Relaxed structures: Pb3In2O6

In Pb3In2O6, every Pb atom was replaced by Ge, Sn or Ba. Each began in the structure of Pb3In2O6, and the atoms and the lattice relaxed within its symmetry.

Ge3In2O6 (I4/mmm), unstable to distortion according to a learned potential, relaxed in PBEsol:
{"group": "I4/mmm", "cell": {"a": 4.071, "c": 18.791}, "sites": [["Ge", "2b", 0, 0, 0.5], ["Ge", "4e", 0, 0, 0.3089], ["In", "4e", 0, 0, 0.1005], ["O", "4e", 0, 0, 0.2138], ["O", "8g", 0, 0.5, 0.0771]]}

Sn3In2O6 (I4/mmm), unstable to distortion according to a learned potential, relaxed in PBEsol:
{"group": "I4/mmm", "cell": {"a": 4.085, "c": 20.269}, "sites": [["In", "4e", 0, 0, 0.1018], ["O", "4e", 0, 0, 0.2069], ["O", "8g", 0, 0.5, 0.0783], ["Sn", "2b", 0, 0, 0.5], ["Sn", "4e", 0, 0, 0.3109]]}

Sn3In2O6 (I4/mmm), held on the lattice of Pb3In2O6, relaxed in r2SCAN:
{"group": "I4/mmm", "cell": {"a": 4.123, "c": 20.744}, "sites": [["In", "4e", 0, 0, 0.1017], ["O", "4e", 0, 0, 0.2069], ["O", "8g", 0, 0.5, 0.0797], ["Sn", "2b", 0, 0, 0.5], ["Sn", "4e", 0, 0, 0.3082]]}

Sn3In2O6 (I4/mmm), held on the lattice of Pb3In2O6, relaxed in PBEsol:
{"group": "I4/mmm", "cell": {"a": 4.107, "c": 20.686}, "sites": [["In", "4e", 0, 0, 0.102], ["O", "4e", 0, 0, 0.2065], ["O", "8g", 0, 0.5, 0.0781], ["Sn", "2b", 0, 0, 0.5], ["Sn", "4e", 0, 0, 0.3091]]}
